Relaxed structures: Sn5Ge7

In Sn5Ge7, every Sn atom was replaced by Si or Pb. Each began in the structure of Sn5Ge7, and the atoms and the lattice relaxed within its symmetry.

Pb5Ge7 (P3), held on the lattice of Sn5Ge7, relaxed in PBE (VASP):
{"group": "P3", "cell": {"a": 7.488, "c": 7.136}, "sites": [["Ge", "1a", 0, 0, 0.5558], ["Ge", "1b", "1/3", "2/3", 0.9669], ["Ge", "1c", "2/3", "1/3", 0.5932], ["Ge", "1c", "2/3", "1/3", 0.9361], ["Ge", "3d", 0.3611, 0.0055, 0.0481], ["Pb", "1a", 0, 0, 0.9363], ["Pb", "1b", "1/3", "2/3", 0.5899], ["Pb", "3d", 0.3427, 0.024, 0.4258]]}
